Crystal record: Na2H2SbBr (Pm)

Na2H2SbBr was built from Na2H2PCl (Pm; itself made from NaOH by substitution) by replacing P by Sb, then replacing Cl by Br.

We optimised the atoms and lattice with plane-wave PBE in VASP, keeping the symmetry. We then ran the hybrid PBE0@PBE (GPAW) on the result.

Computing times, on virtual CPUs of a shared server
Method | k-points | One run
PBE (VASP) | 6×6×3 | not given
PBE0@PBE (GPAW) | 3×4×2 | 62 s on 2 CPUs
One run is the wall time to compute the 6-atom cell from scratch, at fixed geometry with those k-points, plus any analysis of its bands, orbitals and charges, which differs between methods.

An atom moved by 1.1 Å as the cell relaxed, so its bonds may not be those that it was built with. The cell's proportions changed by 27% as it relaxed. A machine-learned potential finds that this structure, once disturbed, distorts and gains at least 32 meV per atom. The formation energy's elemental references include the Br2 molecule.

The crystal is monoclinic (Pm). Its primitive cell in extended XYZ format, in Å:
6
Lattice="4.6779 0 0.9335 0 4.0801 0 -0.2864 0 7.0566" pbc="T T T"
H 4.477 0 2.343
H 3.456 2.04 3.403
Na 3.969 0 6.818
Na 1.205 2.04 2.225
Sb 3.28 0 3.646
Br 1.465 2.04 6.467

Band gap (eV): PBE gives 0.34, PBE0@PBE gives 1.71
Formation energy (eV/atom): PBE gives −0.470
Volume per atom (Å³): PBE gives 22.63

In PBE the gap is indirect; the valence edge is mainly Sb p; the conduction edge is mainly Sb p. Local-orbital PBE in the program CP2K has no result, as it failed a test of convergence. The machine-learned potential PET-MAD-S 1.6+D3(BJ) has no result, as it relaxes the parent to another structure.